Relaxed structures: CaF2

One point defect at a time was put into strained CaF2: F vacancy; Ca vacancy; Cu interstitial. The perfect cell has 24 atoms. Its lattice was held, and the atoms relaxed.

CaF2 (I4/mmm), under +1% of biaxial strain in the (001) plane, relaxed in PBE (Quantum ESPRESSO):
{"group": "I4/mmm", "cell": {"a": 3.939, "c": 5.477}, "sites": [["Ca", "2a", 0, 0, 0], ["F", "4d", 0, 0.5, 0.25]]}

A neutral F vacancy in CaF2 (I4/mmm), under +1% of biaxial strain in the (001) plane, 24-atom cell, spin-polarized, relaxed in PBE (Quantum ESPRESSO):
{"group": "I-4m2", "cell": {"a": 7.879, "c": 10.954}, "sites": [["Ca", "8i", 0, 0.2507, 0.3744], ["Ca", "8i", 0, 0.2523, 0.8741], ["F", "2b", 0, 0, 0.5], ["F", "2c", 0, 0.5, 0.25], ["F", "2d", 0, 0.5, 0.75], ["F", "4e", 0, 0, 0.2471], ["F", "4f", 0, 0.5, 0], ["F", "8g", 0.2485, 0.2485, 0], ["F", "8h", 0.2498, 0.2502, 0.75]]}

A neutral Ca vacancy in CaF2 (I4/mmm), under +1% of biaxial strain in the (001) plane, 24-atom cell, spin-polarized, relaxed in PBE (Quantum ESPRESSO):
{"group": "I4/mmm", "cell": {"a": 7.879, "c": 10.954}, "sites": [["Ca", "2b", 0, 0, 0.5], ["Ca", "4c", 0, 0.5, 0], ["Ca", "8f", 0.25, 0.25, 0.25], ["F", "16n", 0, 0.2458, 0.377], ["F", "16n", 0, 0.2699, 0.1344]]}

A neutral Cu interstitial in CaF2 (I4/mmm), under +1% of biaxial strain in the (001) plane, 24-atom cell, spin-polarized, relaxed in PBE (Quantum ESPRESSO):
{"group": "I4/mmm", "cell": {"a": 7.879, "c": 10.954}, "sites": [["Ca", "4d", 0, 0.5, 0.25], ["Ca", "4e", 0, 0, 0.2435], ["Ca", "8h", 0.2443, 0.2443, 0], ["Cu", "2b", 0, 0, 0.5], ["F", "16n", 0, 0.2463, 0.1234], ["F", "16n", 0, 0.2606, 0.3704]]}
